WGeC2 (P-4m2)

This crystal was built from WSiC2 (P-4m2; itself made from SiC by substitution) by replacing Si by Ge.

Method
We optimised the atoms and lattice with plane-wave r2SCAN in our DFT code, keeping the symmetry. For comparison we relaxed it with PBEsol (our DFT code).

Computing times, on virtual CPUs of a shared Intel Xeon (Granite Rapids) server
Method | k-points | One run
r2SCAN (our DFT code) | 12×12×8 | 76 s on 1 CPU
r2SCAN (VASP) | 12×12×8 | not given
PBEsol (our DFT code) | 12×12×8 | 44 s on 1 CPU
SCAN (VASP) | 12×12×8 | not given
One run is the wall time to compute the 4-atom cell from scratch, at fixed geometry with those k-points, plus any analysis of its bands, orbitals and charges, which differs between methods.

The formation energy's elemental references include diamond-cubic C. The plasma energy is the unscreened one, from the bands' slopes on the Fermi surface, which was sampled on a fine grid of its own, and not on the k-mesh. It is not the plasmon's energy, which is shifted by transitions between bands. Among metals that have been measured, Drude fits to optical data mostly come within 10% of such values for simple and noble metals. They are up to about 40% lower for transition metals and their compounds, and lower still for strongly correlated ones. The mean over directions is a root mean square. Spin-orbit coupling can matter with W: in tests on metals with 5d elements, it lowered the plasma energy by 5% typically and 17% at most. The product ρλ of resistivity and mean free path follows from the Fermi surface alone, which was sampled on a fine grid of its own, and not on the k-mesh. It assumes one mean free path λ for all electrons, and gives neither ρ nor λ by itself. The smaller it is, the less resistivity a thin film's or wire's surfaces add. As a guide to real films it is rough: among metals that have been measured, fits to resistivity against thickness match it for some, and are larger for most, at times tenfold. The mean over directions is a harmonic one. Spin-orbit coupling can matter with W: in tests on W and Pt, it raised ρλ by 10 to 25%.

Structure
{"space_group": "P-4m2 (No. 115)", "abc_angstrom": [3.255, 3.255, 4.831], "angles": [90, 90, 90], "sites": [["C", "2g", 0, 0.5, 0.2497], ["Ge", "1c", 0.5, 0.5, 0.5], ["W", "1a", 0, 0, 0]]}

Stability
At 0 K, the machine-learned potential MACE-MPA-0 finds no imaginary vibration in a supercell of 32 atoms. In r2SCAN it is unstable against its elements.

Properties
Formation energy (eV/atom): r2SCAN gives 0.679, PBEsol gives 0.714
Volume per atom (Å³): r2SCAN gives 12.80, PBEsol gives 12.67
Drude plasma energy (mean over directions), in eV: r2SCAN gives 5.87, PBEsol gives 5.88
Resistivity times mean free path, ρλ (mean over directions), in 10⁻¹⁶ Ω m²: r2SCAN gives 8.72, PBEsol gives 8.47

It has no band gap in r2SCAN, and the states at the Fermi level are mainly W d.